Computed properties of Cu2ZnSnTe3Se (Cm)

Cu2ZnSnTe3Se was derived from Cu2ZnSnSe4 (I-42m) by replacing 75% of the Se by Te in an ordered pattern.

PBEsol: plane-wave DFT, gave the structure
PET-OMAD-S: machine-learned potential, relaxed for itself

Computing times, on virtual CPUs of a shared Intel Xeon (Granite Rapids) server
Method | k-points | One run
PBEsol | 7×7×7 | 6.2 min on 2 CPUs
PET-OMAD-S | n/a | under 1 s on 1 CPU
One run is the wall time to compute the 8-atom cell from scratch, at fixed geometry with those k-points, plus any analysis of its bands, orbitals and charges, which differs between methods.

The density of states is a broadened average over interpolated bands, and can be 20% or more from the value at the Fermi level itself.

Formation energy (eV/atom): PBEsol gives −0.211, PET-OMAD-S gives −0.208
Volume per atom (Å³): PBEsol gives 26.57, PET-OMAD-S gives 26.65
Bulk modulus (GPa): PET-OMAD-S gives 53
Density of states within 0.4 eV of E_F (states/eV per atom): PBEsol gives 0.15

It has no band gap in PBEsol.

At 0 K, PET-OMAD-S finds no imaginary vibration in a supercell of 64 atoms. Its PBEsol energy of mixing from Cu2ZnSnSe4 and Cu2ZnSnTe4 in the I-42m structure is +8 meV/atom.

Monoclinic, Cm (No. 8), with a = 8.443 Å, b = 8.463 Å, c = 7.286 Å, β = 125.3°
Cu 4b (0.004, 0.263, 0.510)
Zn 2a (0.984, 0, 0.988)
Te 2a (0.101, 0, 0.720), 4b (0.136, 0.237, 0.275)
Se 2a (0.626, 0, 0.728)
Sn 2a (0.508, 0, 0.993)